Relaxed structures: TaMo2Te6

In TaMo2Te6, every Ta atom was replaced by Nb, W or Re. Each began in the structure of TaMo2Te6, and the atoms and the lattice relaxed within its symmetry.

TaMo2Te6 (C2/m), relaxed in rVV10 (VASP):
{"group": "C2/m", "cell": {"a": 15.516, "b": 3.634, "c": 9.714, "beta": 116.33}, "sites": [["Mo", "4i", 0.1347, 0.5, 0.2874], ["Ta", "2a", 0, 0, 0], ["Te", "4i", 0.0084, 0, 0.3052], ["Te", "4i", 0.1487, 0.5, 0.0234], ["Te", "4i", 0.2061, 0.5, 0.6161]]}

NbMo2Te6 (C2/m), relaxed in r2SCAN+rVV10 (our DFT code):
{"group": "C2/m", "cell": {"a": 15.502, "b": 3.573, "c": 9.646, "beta": 116.97}, "sites": [["Mo", "4i", 0.136, 0.5, 0.2884], ["Nb", "2a", 0, 0, 0], ["Te", "4i", 0.0111, 0, 0.3035], ["Te", "4i", 0.1474, 0.5, 0.0253], ["Te", "4i", 0.2071, 0.5, 0.6146]]}

NbMo2Te6 (C2/m), relaxed in rVV10 (VASP):
{"group": "C2/m", "cell": {"a": 15.48, "b": 3.635, "c": 9.697, "beta": 115.96}, "sites": [["Mo", "4i", 0.135, 0.5, 0.2881], ["Nb", "2a", 0, 0, 0], ["Te", "4i", 0.0081, 0, 0.3054], ["Te", "4i", 0.1492, 0.5, 0.0239], ["Te", "4i", 0.2061, 0.5, 0.6167]]}

WMo2Te6 (C2/m), unstable to distortion according to a learned potential, relaxed in rVV10 (VASP):
{"group": "C2/m", "cell": {"a": 14.791, "b": 3.577, "c": 10.802, "beta": 122.3}, "sites": [["Mo", "4i", 0.1335, 0.5, 0.282], ["Te", "4i", 0.0143, 0, 0.7442], ["Te", "4i", 0.1702, 0.5, 0.0685], ["Te", "4i", 0.1876, 0.5, 0.5817], ["W", "2a", 0, 0, 0]]}

ReMo2Te6 (C2/m), unstable to distortion according to a learned potential, relaxed in rVV10 (VASP):
{"group": "C2/m", "cell": {"a": 15.669, "b": 3.577, "c": 9.432, "beta": 114.24}, "sites": [["Mo", "4i", 0.138, 0.5, 0.2883], ["Re", "2a", 0, 0, 0], ["Te", "4i", 0.0121, 0, 0.3062], ["Te", "4i", 0.1417, 0.5, 0.0123], ["Te", "4i", 0.2071, 0.5, 0.6226]]}
